Relaxed structures: Ni6AlGe

Shear strain was applied to Ni6AlGe between [001] and [110]. The strain is the decrease of the right angle between them, in hundredths of a radian. Indices refer to the conventional cell of the ordered crystal (P4/mmm). Only the atoms relaxed in the strained cells.

Ni6AlGe (P4/mmm), +1.2% shear strain between [001] and [110], spin-polarized, relaxed in PBE (VASP):
{"group": "C2/m", "cell": {"a": 5.052, "b": 5.052, "c": 7.148, "beta": 90.69}, "sites": [["Al", "2a", 0, 0, 0], ["Ge", "2c", 0, 0, 0.5], ["Ni", "2b", 0, 0.5, 0], ["Ni", "2d", 0, 0.5, 0.5], ["Ni", "8j", 0.2496, 0.2499, 0.75]]}

Ni6AlGe (P4/mmm), +2.4% shear strain between [001] and [110], spin-polarized, relaxed in PBE (VASP):
{"group": "C2/m", "cell": {"a": 5.053, "b": 5.052, "c": 7.149, "beta": 91.38}, "sites": [["Al", "2a", 0, 0, 0], ["Ge", "2c", 0, 0, 0.5], ["Ni", "2b", 0, 0.5, 0], ["Ni", "2d", 0, 0.5, 0.5], ["Ni", "8j", 0.2492, 0.2497, 0.75]]}

Ni6AlGe (P4/mmm), +3.6% shear strain between [001] and [110], spin-polarized, relaxed in PBE (VASP):
{"group": "C2/m", "cell": {"a": 5.053, "b": 5.052, "c": 7.149, "beta": 92.06}, "sites": [["Al", "2a", 0, 0, 0], ["Ge", "2c", 0, 0, 0.5], ["Ni", "2b", 0, 0.5, 0], ["Ni", "2d", 0, 0.5, 0.5], ["Ni", "8j", 0.2488, 0.2496, 0.7501]]}
